CsC2N5 (C2/c)

The starting structure is Crystallography Open Database 4320904.

Method
Our DFT code relaxed the cell in r2SCAN, with our DFT code's soft PAW datasets, plane waves to 500 eV, Gaussian smearing of 0.02 eV. A copy was also relaxed with the hybrid HSE06 (our DFT code) and PBEsol (our DFT code).

Computing times, on virtual CPUs of a shared AMD EPYC server
Method | k-points | One run
r2SCAN (our DFT code) | 5×5×5 | 87 s on 1 CPU
r2SCAN (VASP) | 5×5×5 | not given
PBEsol (our DFT code) | 5×5×5 | 44 s on 1 CPU
r2SCAN+SOC (our DFT code) | 5×5×5 | 72 s on 2 CPUs
HLE17 (VASP) | 5×5×5 | not given
HSE06 (our DFT code) | 5×5×5 | 50 s on 4 CPUs
HSE12 (our DFT code) | 3×3×3 | 54 s on 1 CPU
One run is the wall time to compute the 16-atom cell from scratch, at fixed geometry with those k-points, plus any analysis of its bands, orbitals and charges, which differs between methods.

The formation energy's elemental references include diamond-cubic C.

Structure
The crystal is monoclinic (C2/c). Its primitive cell in extended XYZ format, in Å:
16
Lattice="4.2117 -5.5474 0.0176 4.2117 5.5474 0.0176 -3.5526 0 5.9172" pbc="T T T"
C 3.324 0.864 1.497
C 1.547 -0.864 4.456
C 3.324 2.276 1.497
C 1.547 -2.276 4.456
N 3.324 3.433 1.497
N 1.547 -3.433 4.456
N 3.966 -1.13 1.653
N 0.905 1.13 4.3
N 2.681 -1.13 1.341
N 2.189 1.13 4.611
N 2.63 -0.118 4.72
N 2.241 0.118 1.233
N 0.464 -0.118 4.192
N 4.406 0.118 1.761
Cs 3.324 -4.302 1.497
Cs 1.547 4.302 4.456

Properties
Property | Method and value
Band gap (eV) | r2SCAN gives 4.69, HSE06 gives 5.92, PBEsol gives 4.33
Formation energy (eV/atom) | r2SCAN gives 0.025, HSE06 gives 0.094, PBEsol gives 0.010
Volume per atom (Å³) | r2SCAN gives 17.32, HSE06 gives 18.87, PBEsol gives 17.29
Bulk modulus (GPa) | PBEsol gives 12

In r2SCAN the gap is direct; the valence edge is mainly N p and C p; the conduction edge is mainly N p and C p.

Stability
At 0 K, PBEsol finds no imaginary vibration at the zone centre, though the machine-learned potential SevenNet-0+D3(BJ) finds it unstable, with imaginary vibration at the zone centre (down to 49i cm⁻¹). In r2SCAN it is unstable against its elements.